CuZnV2O7 (C2)

The starting structure is Materials Project mp-1216520.

VASP relaxed the atoms and the lattice in PBE+U, with PBE PAW potentials (O, V_pv, Cu, Zn), a 520 eV cutoff, Gaussian smearing of 0.05 eV, U = 3.25 eV on V d and 4×4×3 k-points along the computed cell's own vectors. r2SCAN was run once at that geometry, with no U, from the same starting spins. The spins are collinear and spin–orbit coupling is left out, so no moment has an orbital part. An atom's moment is the part within a sphere round it, so the atoms' moments needn't add up to the cell's. In a test, a search of spin orders like the one below ended with antiparallel spins for three in four known antiferromagnets, and with parallel ones for seven in eight ferromagnets.

Computing times, on virtual CPUs of a shared Intel Xeon server
Method | k-points | Work | Runs | Total CPU time
PBE+U (VASP) | 4×4×3 | 1 cell of 22 atoms, relaxed | 4 | 2.6 h
r2SCAN (VASP) | 4×4×3 | 1 cell of 22 atoms, fixed geometry | 1 | 86 min
A total includes any relaxation, mostly from another method's geometry, and further runs for band edges, spin states, other properties or references, whose cells and meshes can differ.

The PBE+U formation energy is against the pure elements, each relaxed by the same method but with no U on V. It includes the fitted corrections of Wang et al. (2021) that the Materials Project uses: −0.687 eV for each O and −1.700 eV for each V. In a test on known compounds, such values lay typically 0.05 eV per atom from measured enthalpies, and over 0.18 in one case of ten. It doesn't show whether the crystal is stable against other compounds.

The crystal is monoclinic (C2). Its 22-atom cell in fractional coordinates:
a, b, c = 5.673, 5.673, 10.267 Å; α, β, γ = 103.77°, 103.77°, 92.85°
O 0.7775 0.9879 0.6483
O 0.0121 0.2225 0.3517
O 0.2074 0.0354 0.851
O 0.9646 0.7926 0.149
O 0.5051 0.0164 0.3741
O 0.9836 0.4949 0.6259
O 0.4826 0.9576 0.1122
O 0.0424 0.5174 0.8878
O 0.3559 0.6441 0.5
O 0.6713 0.3287 0
O 0.3151 0.1442 0.6114
O 0.8558 0.6849 0.3886
O 0.6512 0.8256 0.8728
O 0.1744 0.3488 0.1272
V 0.4939 0.9549 0.5359
V 0.0451 0.5061 0.4641
V 0.5006 0.0322 0.9582
V 0.9678 0.4994 0.0418
Cu 0.1218 0.272 0.7367
Cu 0.728 0.8782 0.2633
Zn 0.9129 0.7691 0.7718
Zn 0.2309 0.0871 0.2282

Spin moments in μB, in the same order of atoms:
PBE+U: 0.01 0.01 0.06 0.06 0.08 0.08 0.06 0.06 0.00 0.01 0.06 0.06 0.00 0.00 0.04 0.04 0.05 0.05 0.59 0.59 0.00 0.00
r2SCAN: 0.01 0.01 0.05 0.05 0.08 0.08 0.05 0.05 0.00 0.01 0.05 0.05 0.00 0.00 0.03 0.03 0.03 0.03 0.66 0.66 0.00 0.00

Net spin moment of the 22-atom cell: PBE+U gives 2.00 μB, r2SCAN gives 2.00 μB
Formation energy: PBE+U gives −1.986 eV/atom
Volume: PBE+U gives 14.08 Å³ per atom

In PBE+U the state given has parallel spins, and a gap at the computed k-points. Its spins started with sizes of 3 μB on V and 1 μB on Cu. The crystal was first relaxed from a start with parallel spins, and one other pattern of signs was then tried at that geometry. The first state is the one given. The other had antiparallel spins that cancel, and lay 2 meV per atom of Cu above it. So small a difference leaves the true order open. The relaxation kept the symmetry of the atoms and their starting spins. Any distortions of under 0.02 Å were then averaged out.